Mg6SnPbNF (F-43m)

This crystal was derived from Ca6Pb2NF (Fm-3m) by replacing 50% of the Pb by Sn in an ordered pattern, then replacing Ca by Mg.

Our DFT code relaxed the cell in r2SCAN, with our DFT code's soft PAW datasets, plane waves to 500 eV, Gaussian smearing of 0.02 eV. A copy was also relaxed with PBEsol (our DFT code) and the machine-learned potential SevenNet-0.

Computing times, on virtual CPUs of a shared AMD EPYC server
Method | k-points | One run
r2SCAN (our DFT code) | 5×5×5 | 30 s on 1 CPU
r2SCAN (VASP) | 5×5×5 | not given
PBEsol (our DFT code) | 5×5×5 | 21 s on 1 CPU
v2-sregTM (VASP) | 5×5×5 | not given
revTPSS (VASP) | 5×5×5 | not given
HSE06 (our DFT code) | 3×3×3 | 50 s on 1 CPU
B3LYP (our DFT code) | 3×3×3 | 47 s on 1 CPU
SevenNet-0 | n/a | under 1 s on 1 CPU
One run is the wall time to compute the 10-atom cell from scratch, at fixed geometry with those k-points, plus any analysis of its bands, orbitals and charges, which differs between methods. Semilocal runs correct the energies, forces and stresses of HSE06 (our DFT code) and B3LYP (our DFT code) for a coarse k-mesh, and a single run's time leaves them out.

The crystal is cubic (F-43m). Its primitive cell in extended XYZ format, in Å:
10
Lattice="0 4.4427 4.4427 4.4427 0 4.4427 4.4427 4.4427 0" pbc="T T T"
N 0 0 0
F 4.443 4.443 4.443
Mg 2.121 4.443 4.443
Mg 6.765 4.443 4.443
Mg 4.443 2.121 4.443
Mg 4.443 6.765 4.443
Mg 4.443 4.443 2.121
Mg 4.443 4.443 6.765
Sn 2.221 2.221 2.221
Pb 6.664 6.664 6.664

Formation energy (eV/atom): r2SCAN gives −0.777, PBEsol gives −0.724, SevenNet-0 gives −0.677
Volume per atom (Å³): r2SCAN gives 17.54, PBEsol gives 17.58, SevenNet-0 gives 18.02
Bulk modulus (GPa): PBEsol gives 61, SevenNet-0 gives 59
Shear modulus (GPa): PBEsol gives 33, SevenNet-0 gives 22
Debye temperature from elasticity (K): PBEsol gives 337, SevenNet-0 gives 279
Highest TO phonon at Γ (cm⁻¹): r2SCAN gives 501, PBEsol gives 481, SevenNet-0 gives 370

It has no band gap in r2SCAN. It has none in HSE06 either.

At 0 K, r2SCAN finds a vibration that is very soft or unstable, though PBEsol finds no imaginary vibration at the zone centre.